Relaxed structures: SrCuAgGeS3Se

Hydrostatic pressure was applied to SrCuAgGeS3Se. The atoms and the lattice relaxed at each pressure.

SrCuAgGeS3Se (P1), relaxed in HSE06 (our DFT code) (doubtful: this method may have relaxed the cell to another structure than the given one):
8
Lattice="6.228 0.3198 0.0964 -1.1134 6.076 -0.0839 -2.5497 -3.1315 4.7045" pbc="T T T"
Se 0.891 4.967 0.474
S -1.067 -0.608 2.222
Sr -0.727 2.706 2.267
Ge 2.955 -0.133 2.472
S 2.31 1.986 2.549
S 2.237 -1.182 4.289
Ag -0.117 -0.291 4.704
Cu 2.214 2.886 4.71

SrCuAgGeS3Se (P1), at 2 GPa, relaxed in PBEsol (our DFT code):
8
Lattice="5.9679 0.125 0.0666 -1.2435 5.816 -0.0819 -2.3784 -2.9108 4.6854" pbc="T T T"
Ag 1.885 2.092 0.016
Cu 4.651 5.883 0.02
Se 0.743 4.676 0.389
S -0.914 -0.443 2.231
Sr -0.789 2.635 2.229
Ge 2.843 -0.172 2.443
S 2.191 1.948 2.526
S 2.085 -1.229 4.249

SrCuAgGeS3Se (P1), at 2 GPa, relaxed in BEEF-vdW (VASP):
8
Lattice="6.1368 0.1332 0.0439 -1.2741 5.9791 -0.0511 -2.4676 -2.9725 4.8089" pbc="T T T"
Ag 2.035 2.317 0.013
Cu 4.743 5.998 0.012
Se 0.737 4.824 0.462
S -1.003 -0.472 2.295
Sr -0.825 2.695 2.323
Ge 2.907 -0.179 2.496
S 2.248 1.957 2.578
S 2.165 -1.237 4.329

SrCuAgGeS3Se (P1), at 2 GPa, relaxed in HSE06 (our DFT code) (doubtful: this method may have relaxed the cell to another structure than the given one):
8
Lattice="6.1191 0.1968 0.0814 -1.208 5.9451 -0.0852 -2.4602 -3.0098 4.7105" pbc="T T T"
Ag 2.324 2.71 0.007
Cu 4.574 5.776 -0.003
Se 0.772 4.819 0.45
S -1.018 -0.551 2.231
Sr -0.769 2.65 2.27
Ge 2.905 -0.185 2.463
S 2.252 1.922 2.539
S 2.185 -1.225 4.271

SrCuAgGeS3Se (P1), at 4 GPa, relaxed in PBEsol (our DFT code):
8
Lattice="5.8869 0.0932 0.0777 -1.2557 5.7327 -0.1007 -2.3228 -2.8676 4.6766" pbc="T T T"
Ag 1.836 2.039 0.021
Cu 4.548 5.752 0.015
Se 0.73 4.59 0.359
S -0.874 -0.432 2.221
Sr -0.787 2.603 2.209
Ge 2.811 -0.191 2.442
S 2.151 1.917 2.528
S 2.059 -1.228 4.251

SrCuAgGeS3Se (P1), at 4 GPa, relaxed in BEEF-vdW (VASP):
8
Lattice="6.04 0.086 0.0583 -1.2978 5.8769 -0.0739 -2.3959 -2.9148 4.7926" pbc="T T T"
Ag 1.943 2.207 0.017
Cu 4.628 5.855 0.012
Se 0.713 4.72 0.425
S -0.952 -0.453 2.278
Sr -0.822 2.656 2.298
Ge 2.872 -0.202 2.493
S 2.206 1.921 2.577
S 2.133 -1.241 4.323

SrCuAgGeS3Se (P1), at 4 GPa, relaxed in r2SCAN (our DFT code):
8
Lattice="5.9692 0.1079 0.0745 -1.2605 5.8164 -0.0865 -2.3648 -2.9044 4.7154" pbc="T T T"
Ag 1.909 2.159 0.015
Cu 4.61 5.825 0.01
Se 0.736 4.683 0.412
S -0.932 -0.457 2.23
Sr -0.796 2.63 2.257
Ge 2.845 -0.189 2.462
S 2.182 1.91 2.55
S 2.119 -1.222 4.272

SrCuAgGeS3Se (P1), at 4 GPa, relaxed in HSE06 (our DFT code) (doubtful: this method may have relaxed the cell to another structure than the given one):
8
Lattice="6.0344 0.1206 0.0712 -1.2625 5.8461 -0.0846 -2.3989 -2.9246 4.7039" pbc="T T T"
Ag 2.24 2.607 0.011
Cu 4.448 5.617 -0.002
Se 0.702 4.717 0.428
S -0.983 -0.521 2.233
Sr -0.789 2.612 2.264
Ge 2.866 -0.215 2.451
S 2.205 1.88 2.527
S 2.147 -1.243 4.256

SrCuAgGeS3Se (P1), at 8 GPa, relaxed in PBEsol (our DFT code):
8
Lattice="5.7441 0.0444 0.0888 -1.2706 5.6088 -0.1237 -2.2353 -2.7992 4.6604" pbc="T T T"
Ag 1.757 1.948 0.032
Cu 4.372 5.543 0.018
Se 0.718 4.463 0.307
S -0.807 -0.397 2.216
Sr -0.793 2.568 2.169
Ge 2.75 -0.217 2.432
S 2.069 1.868 2.529
S 2.016 -1.227 4.248

SrCuAgGeS3Se (P1), at 8 GPa, relaxed in BEEF-vdW (VASP):
8
Lattice="5.8845 0.0342 0.0792 -1.3126 5.723 -0.1086 -2.294 -2.8381 4.7618" pbc="T T T"
Ag 1.827 2.06 0.023
Cu 4.442 5.626 0.007
Se 0.698 4.571 0.366
S -0.872 -0.426 2.254
Sr -0.808 2.602 2.253
Ge 2.814 -0.226 2.485
S 2.137 1.874 2.571
S 2.084 -1.229 4.319

SrCuAgGeS3Se (P1), at 8 GPa, relaxed in r2SCAN (our DFT code):
8
Lattice="5.8333 0.0573 0.0908 -1.2785 5.6832 -0.1132 -2.2749 -2.8328 4.691" pbc="T T T"
Ag 1.808 2.037 0.019
Cu 4.451 5.632 0.006
Se 0.715 4.548 0.366
S -0.865 -0.433 2.211
Sr -0.789 2.581 2.223
Ge 2.792 -0.213 2.456
S 2.118 1.866 2.544
S 2.074 -1.214 4.27

SrCuAgGeS3Se (P1), at 8 GPa, relaxed in HISS (our DFT code) (doubtful: this method may have relaxed the cell to another structure than the given one):
8
Lattice="5.8968 0.037 0.0592 -1.3123 5.6996 -0.0854 -2.3152 -2.8139 4.6723" pbc="T T T"
Ag 2.106 2.445 0.016
Cu 4.288 5.413 -0.006
Se 0.635 4.582 0.401
S -0.941 -0.485 2.224
Sr -0.807 2.558 2.243
Ge 2.802 -0.246 2.425
S 2.127 1.813 2.497
S 2.1 -1.238 4.218

SrCuAgGeS3Se (P1), at 8 GPa, relaxed in HSE06 (our DFT code) (doubtful: this method may have relaxed the cell to another structure than the given one):
8
Lattice="5.8723 0.0263 0.0662 -1.3172 5.6913 -0.0975 -2.2952 -2.8129 4.6973" pbc="T T T"
Ag 1.929 2.202 0.016
Cu 4.375 5.526 -0.001
Se 0.657 4.554 0.38
S -0.904 -0.451 2.232
Sr -0.81 2.571 2.241
Ge 2.797 -0.238 2.442
S 2.122 1.837 2.515
S 2.081 -1.233 4.25
